TlAlH4 (I4/mcm)

This crystal was derived from TlAlF4 (I4/mcm) by replacing F by H.

We optimised the atoms and lattice with plane-wave PBE in GPAW, keeping the symmetry. We then ran the hybrid HSE06 (VASP) on the result. For comparison we relaxed it with the machine-learned potential PET-MAD-S 1.6 and r2SCAN (VASP).

Computing times, on virtual CPUs of a shared server
Method | k-points | One run
PBE (GPAW) | 5×5×5 | 70 s on 2 CPUs
r2SCAN (VASP) | 5×5×5 | not given
HSE06 (VASP) | 3×3×3 | not given
PET-MAD-S 1.6 | n/a | under 1 s on 1 CPU
One run is the wall time to compute the 12-atom cell from scratch, at fixed geometry with those k-points, plus any analysis of its bands, orbitals and charges, which differs between methods.

A machine-learned potential finds that this structure, once disturbed, distorts and gains at least 14 meV per atom. Spin-orbit coupling is left out of the properties listed below, though the crystal holds Tl.

The crystal is tetragonal (I4/mcm). Its primitive cell in fractional coordinates:
a, b, c = 4.897, 4.897, 6.992 Å; α, β, γ = 110.5°, 110.5°, 90°
H 0.8582 0.8582 0.7164
H 0.8017 0.3017 0
H 0.6418 0.6418 0.2836
H 0.1418 0.1418 0.2836
H 0.6983 0.8017 0
H 0.1983 0.6983 0
H 0.3017 0.1983 0
H 0.3582 0.3582 0.7164
Al 0 0 0
Al 0.5 0.5 0
Tl 0.25 0.75 0.5
Tl 0.75 0.25 0.5

Al has 6 H at 1.72 to 1.77 Å; Tl has 8 H at 2.78 Å.

At 0 K, PBE finds it unstable, with imaginary vibration at the zone centre (down to 816i cm⁻¹). In PBE it is unstable against its elements.

Method | Band gap (eV) | Formation energy (eV/atom) | Volume per atom (Å³) | Highest TO phonon at Γ (cm⁻¹)
PBE | 0.00 | 0.127 | 12.14 | 1812
HSE06 | 0.62 | n/a | n/a | n/a
PET-MAD-S 1.6 | n/a | 0.102 | 11.45 | 1909
r2SCAN | 0.29 | 0.069 | 11.75 | n/a

It has no band gap in PBE.